Relaxed structures: Hf3ZrO8

One point defect at a time was put into Hf3ZrO8: Hf vacancy (site 2 of 2); Zr interstitial. The perfect cell has 48 atoms. Its lattice was held, and the atoms relaxed.

A neutral Zr interstitial in Hf3ZrO8 (P-4m2), 48-atom cell, relaxed in PBEsol (Quantum ESPRESSO):
{"group": "I-4m2", "cell": {"a": 7.139, "c": 20.611}, "sites": [["Hf", "4e", 0, 0, 0.1283], ["Hf", "4e", 0, 0, 0.3727], ["Hf", "4f", 0, 0.5, 0.1155], ["Hf", "4f", 0, 0.5, 0.6201], ["Hf", "8g", 0.2493, 0.2493, 0], ["O", "8i", 0, 0.2315, 0.1966], ["O", "8i", 0, 0.2402, 0.693], ["O", "8i", 0, 0.2442, 0.0701], ["O", "8i", 0, 0.2472, 0.5712], ["O", "8i", 0, 0.2511, 0.4481], ["O", "8i", 0, 0.2537, 0.947], ["O", "8i", 0, 0.2604, 0.3227], ["O", "8i", 0, 0.2606, 0.8227], ["Zr", "2c", 0, 0.5, 0.25], ["Zr", "8h", 0.2352, 0.2648, 0.75]]}
